Tetragonal MnFe2Al2In from first principles

This crystal was built from MnFe2Al3 (P4/mmm) by replacing 33.3% of the Al by In in an ordered pattern.

We optimised the atoms and lattice with plane-wave PBEsol in our DFT code, keeping the symmetry. We then ran LDA (VASP) on the result. For comparison we relaxed it with the machine-learned potential MACE-MPA-0.

Computing times, on virtual CPUs of a shared AMD EPYC server
Method | k-points | One run
PBEsol (our DFT code) | 8×8×8 | 90 s on 1 CPU
LDA (VASP) | 8×8×8 | not given
HSE12 (our DFT code) | 8×8×8 | 2.4 min on 16 CPUs
MACE-MPA-0 | n/a | under 1 s on 1 CPU
PBEsol+DMFT (w2dynamics) | 8×8×8 | not given
One run is the wall time to compute the 12-atom cell from scratch, at fixed geometry with those k-points, plus any analysis of its bands, orbitals and charges, which differs between methods. DMFT's k-points and times are for primitive cells, which can have fewer atoms, and one run covers its bands and all the iterations of its loop.

A machine-learned potential finds that this structure, once disturbed, distorts and gains at least 6 meV per atom. The formation energy's elemental references include antiferromagnetic fcc Mn. Bulk MnFe2Al2In was computed with parallel spins. At its relaxed geometry under PBEsol, the lower of two antiparallel starts ends within 15 meV per magnetic atom, so the true order is left open.

Method | Formation energy (eV/atom) | Spin moment per atom (μB) | Volume per atom (Å³) | Bulk modulus (GPa)
PBEsol | −0.055 | 0.72 | 13.16 | 130
MACE-MPA-0 | −0.064 | n/a | 14.00 | n/a
LDA | n/a | 0.65 | n/a | n/a

It has no band gap in PBEsol, and the states at the Fermi level are mainly Fe d. r2SCAN in our DFT code has no result, as it relaxes the crystal to another structure. Dynamical mean-field theory (PBEsol+DMFT in w2dynamics; U = 6.6 eV and J = 0.82 eV on Fe d; U = 6 eV and J = 0.76 eV on Mn d) describes the paramagnet at 600 K. Such results depend on U and J. The paramagnet is a bad metal, in which d electrons of Mn scatter too strongly to form quasiparticles, so it has no mass enhancement. It has unscreened d moments of up to 2.8 μB.

At 0 K, PBEsol finds no imaginary vibration at the zone centre, though MACE-MPA-0 finds almost no stiffness against one strain.

data_MnFe2Al2In
_symmetry_space_group_name_H-M 'I4/mmm'
_symmetry_Int_Tables_number 139
_cell_length_a 4.052
_cell_length_b 4.052
_cell_length_c 19.237
_cell_angle_alpha 90
_cell_angle_beta 90
_cell_angle_gamma 90
loop_
_atom_site_label
_atom_site_fract_x
_atom_site_fract_y
_atom_site_fract_z
Al1 0 0 0.5
Al2 0 0 0
In1 0 0 0.341
Al3 0 0 0.1527
Mn1 0 0.5 0.25
Fe1 0 0.5 0.0732